Relaxed structures: In4NP2Sb

In In4NP2Sb, every In atom was replaced by Al or Ga. Each began in the structure of In4NP2Sb, and the atoms and the lattice relaxed within its symmetry.

Al4NP2Sb (P-4m2), relaxed in PBE (VASP):
{"group": "P-4m2", "cell": {"a": 3.848, "c": 10.505}, "sites": [["Al", "2g", 0, 0.5, 0.0726], ["Al", "2g", 0, 0.5, 0.6653], ["N", "1a", 0, 0, 0], ["P", "2f", 0.5, 0.5, 0.2041], ["Sb", "1d", 0, 0, 0.5]]}

Ga4NP2Sb (P-4m2), relaxed in PBE (VASP):
{"group": "P-4m2", "cell": {"a": 3.862, "c": 10.82}, "sites": [["Ga", "2g", 0, 0.5, 0.0863], ["Ga", "2g", 0, 0.5, 0.6599], ["N", "1a", 0, 0, 0], ["P", "2f", 0.5, 0.5, 0.2143], ["Sb", "1d", 0, 0, 0.5]]}
